Computed properties of Ag3TlHfS4 (P-43m)

This crystal was built from Ag3TlTiS4 (P-43m) by replacing Ti by Hf.

The geometry is from HSE06 (VASP, 450 eV cutoff) under symmetry constraints. Single-point runs followed with the hybrid RS-DDH (VASP). Values from r2SCAN (VASP) and the machine-learned potential PET-OMAD-S follow a separate relaxation.

Computing times, on virtual CPUs of a shared Intel Xeon server
Method | k-points | One run
HSE06 (VASP) | 2×2×2 | not given
r2SCAN (VASP) | 4×4×4 | not given
r2SCAN (GPAW) | 4×4×4 | 5.3 min on 4 CPUs
RS-DDH (VASP) | 2×2×2 | not given
HSE06+BSE (VASP) | 4×4×4 | not given
PET-OMAD-S | n/a | under 1 s on 1 CPU
One run is the wall time to compute the 9-atom cell from scratch, at fixed geometry with those k-points, plus any analysis of its bands, orbitals and charges, which differs between methods. One run of RS-DDH (VASP) leaves out the run for its permittivity. Semilocal runs correct the energies, forces and stresses of HSE06 (VASP) for a coarse k-mesh, and a single run's time leaves them out. The time of a method with +BSE in its name includes its semilocal bands and screening, but not the run whose gap it borrows.

Spin-orbit coupling is left out of the properties listed below, though the crystal holds Tl. The formation energy's elemental references include the S8 molecule. RS-DDH is a range-separated dielectric-dependent hybrid on PBE, with a quarter of exact exchange within the Thomas-Fermi range and a share 1/ε∞ beyond it. By the cell's electronic permittivity in PBEsol, 1/ε∞ is 18.1%. The HSE06 k-mesh is coarse, which can put its gap about 0.1 eV off.

The crystal is cubic, P-43m (No. 215), with a = 6.303 Å. Its sites are S 4e (0.282, 0.282, 0.282); Hf 1b (1/2, 1/2, 1/2); Ag 3c (0, 1/2, 1/2); Tl 1a (0, 0, 0). Tl has 4 S at 3.07 Å.

Band gap (eV): HSE06 gives 2.93, r2SCAN gives 2.20, RS-DDH gives 3.18
Formation energy (eV/atom): HSE06 gives −0.725, r2SCAN gives −0.716, PET-OMAD-S gives −0.574
Volume per atom (Å³): HSE06 gives 27.82, r2SCAN gives 27.25, PET-OMAD-S gives 26.09
Bulk modulus (GPa): HSE06 gives 33, r2SCAN gives 37
Harmonic-mean electron mass (m_e): r2SCAN gives 0.538
Harmonic-mean hole mass (m_e): r2SCAN gives 0.80
Shear modulus (GPa): HSE06 gives 8, r2SCAN gives 5

In HSE06 the gap is indirect; the valence edge is mainly S p and Ag d. Local-orbital BLYP in the program SIESTA disagrees on the volume per atom, giving 30.70 Å³. Excitons were added by the Bethe-Salpeter equation (HSE06+BSE, in VASP), on r2SCAN bands moved rigidly to the gap of HSE06. The equation's k-mesh and limited bands can put its refractive index 5% off, or 10% near the absorption edge. HSE06's gap is often 1 to 3 eV too narrow in a wide-gap crystal, and about 1 eV in a thin film, which puts the excitons too low by as much, and an index up to 15% too high. In HSE06+BSE, the mean refractive index at 589 nm is 2.58.

At 0 K, PBEsol in the program VASP finds no imaginary vibration at the zone centre, though PET-OMAD-S finds almost no stiffness against one strain.